Relaxed structures: PbCdTe2

Films of PbCdTe2 with (11-20) faces were cut to different thicknesses. Each has the bulk's composition, and bare surfaces. Indices refer to the conventional cell of the ordered crystal (R-3m). On the cubic axes of the simpler crystal in which Cd and Pb aren't told apart, (11-20) is of the type {110}. The in-plane lattice was held at the bulk's, and all atoms relaxed.

The (11-20) surface of PbCdTe2 (R-3m), 4.4 Å film, relaxed in LDA:
8
Lattice="7.5224 -0.0062 0 -2.5145 7.1102 0 0 0 15.1751" pbc="T T F"
Te 1.353 1.435 6.387
Te 3.655 5.669 6.387
Pb -1.257 3.555 6.595
Cd 3.761 -0.003 7.454
Cd 2.504 3.552 7.721
Pb 0 0 8.58
Te 4.912 2.114 8.788
Te 0.096 4.99 8.788

The (11-20) surface of PbCdTe2 (R-3m), 6.5 Å film, relaxed in LDA:
12
Lattice="7.5224 -0.0062 0 -2.5145 7.1102 0 0 0 17.3501" pbc="T T F"
Pb -1.257 3.555 6.406
Te 1.625 1.731 6.518
Te 3.383 5.373 6.518
Cd 3.761 -0.003 6.87
Pb 0 0 8.675
Te 5.098 1.994 8.675
Cd 2.504 3.552 8.675
Te -0.09 5.11 8.675
Cd 3.761 -0.003 10.48
Te 1.625 1.731 10.832
Te 3.383 5.373 10.832
Pb -1.257 3.555 10.944

The (11-20) surface of PbCdTe2 (R-3m), 8.7 Å film, relaxed in LDA:
16
Lattice="7.5224 -0.0062 0 -2.5145 7.1102 0 0 0 19.5252" pbc="T T F"
Te 1.436 1.529 6.139
Te 3.572 5.575 6.139
Pb -1.257 3.555 6.534
Cd 3.761 -0.003 7.02
Cd 2.504 3.552 7.695
Pb 0 0 8.323
Te 4.882 1.98 8.643
Te 0.125 5.124 8.643
Te 1.383 1.569 10.882
Te 3.625 5.535 10.882
Pb -1.257 3.555 11.202
Cd 3.761 -0.003 11.83
Cd 2.504 3.552 12.505
Pb 0 0 12.991
Te 4.83 2.02 13.386
Te 0.178 5.084 13.386
